TiCoAl2 (R-3m)

The starting structure is that of Al (Fm-3m), with 1/4 of the Al replaced by Ti and 1/4 of the Al replaced by Co in one ordered arrangement.

PBE: plane-wave DFT (VASP), gave the structure
PET-OMat-S: machine-learned potential, relaxed for itself
SCAN: meta-GGA DFT (VASP), at the PBE geometry

Computing times, on virtual CPUs of a shared server
Method | k-points | One run
PBE (VASP) | 15×15×15 | 4 min on 8 CPUs
SCAN (VASP) | 15×15×15 | 18 min on 8 CPUs
PET-OMat-S | n/a | under 1 s on 1 CPU
One run is the wall time to compute the 4-atom cell from scratch, at fixed geometry with those k-points, plus any analysis of its bands, orbitals and charges, which differs between methods.

The plasma energy is the unscreened one, from the bands' slopes on the Fermi surface, which was sampled on a fine grid of its own, and not on the k-mesh. It is not the plasmon's energy, which is shifted by transitions between bands. Among metals that have been measured, Drude fits to optical data mostly come within 10% of such values for simple and noble metals. They are up to about 40% lower for transition metals and their compounds, and lower still for strongly correlated ones. The mean over directions is a root mean square. The spins were started parallel, and another order may lie lower.

data_TiCoAl2
_symmetry_space_group_name_H-M 'R-3m'
_symmetry_Int_Tables_number 166
_cell_length_a 2.798
_cell_length_b 2.798
_cell_length_c 25.764
_cell_angle_alpha 90
_cell_angle_beta 90
_cell_angle_gamma 120
loop_
_atom_site_label
_atom_site_fract_x
_atom_site_fract_y
_atom_site_fract_z
Al1 0 0 0.2404
Ti1 0 0 0
Co1 0 0 0.5

Property | Method and value
Formation energy (eV/atom) | PBE gives −0.179, PET-OMat-S gives −0.195
Spin moment per atom (μB) | PBE gives 0.21, SCAN gives 0.50
Volume per atom (Å³) | PBE gives 14.56, PET-OMat-S gives 14.51
Drude plasma energy (mean over directions), in eV | PBE gives 4.03

It has no band gap in PBE, and the states at the Fermi level are mainly Co d and Ti d.

At 0 K, PET-OMat-S finds no imaginary vibration in a supercell of 64 atoms.